Relaxed structures: Ni2Ti2N3F3

Biaxial strain was applied to Ni2Ti2N3F3 in the (0001) plane. Positive strain is tensile. Indices refer to the conventional cell of the ordered crystal (R3). The atoms and the rest of the lattice relaxed, so that the only stress is the imposed one.

Ni2Ti2N3F3 (R3), -2% biaxial strain in the (0001) plane, spin-polarized, relaxed in PBE (VASP):
{"group": "R3", "cell": {"a": 5.069, "c": 15.112}, "sites": [["F", "9b", 0.0095, 0.6879, 0.7599], ["N", "9b", 0.0322, 0.3499, 0.9161], ["Ni", "3a", 0, 0, 0.3347], ["Ni", "3a", 0, 0, 0.6057], ["Ti", "3a", 0, 0, 0.1725], ["Ti", "3a", 0, 0, 0.8592]]}

Ni2Ti2N3F3 (R3), -1% biaxial strain in the (0001) plane, spin-polarized, relaxed in PBE (VASP):
{"group": "R3", "cell": {"a": 5.121, "c": 14.99}, "sites": [["F", "9b", 0.0108, 0.6895, 0.76], ["N", "9b", 0.0318, 0.3505, 0.9159], ["Ni", "3a", 0, 0, 0.3351], ["Ni", "3a", 0, 0, 0.6049], ["Ti", "3a", 0, 0, 0.1724], ["Ti", "3a", 0, 0, 0.8602]]}

Ni2Ti2N3F3 (R3), +1% biaxial strain in the (0001) plane, spin-polarized, relaxed in PBE (VASP):
{"group": "R3", "cell": {"a": 5.225, "c": 14.74}, "sites": [["F", "9b", 0.0126, 0.6536, 0.4266], ["N", "9b", 0.0312, 0.3515, 0.9154], ["Ni", "3a", 0, 0, 0.336], ["Ni", "3a", 0, 0, 0.6039], ["Ti", "3a", 0, 0, 0.1722], ["Ti", "3a", 0, 0, 0.862]]}

Ni2Ti2N3F3 (R3), +2% biaxial strain in the (0001) plane, spin-polarized, relaxed in PBE (VASP):
{"group": "R3", "cell": {"a": 5.276, "c": 14.619}, "sites": [["F", "9b", 0.0268, 0.6806, 0.9067], ["N", "9b", 0.0123, 0.3147, 0.7515], ["Ni", "3a", 0, 0, 0.3967], ["Ni", "3a", 0, 0, 0.6635], ["Ti", "3a", 0, 0, 0.137], ["Ti", "3a", 0, 0, 0.8279]]}

Ni2Ti2N3F3 (R3), +2% biaxial strain in the (0001) plane, other dimensions held, spin-polarized, relaxed in PBE (VASP):
{"group": "R3", "cell": {"a": 5.276, "c": 14.865}, "sites": [["F", "9b", 0.0282, 0.6831, 0.9054], ["N", "9b", 0.0124, 0.3147, 0.7519], ["Ni", "3a", 0, 0, 0.3979], ["Ni", "3a", 0, 0, 0.6654], ["Ti", "3a", 0, 0, 0.1372], ["Ti", "3a", 0, 0, 0.8276]]}
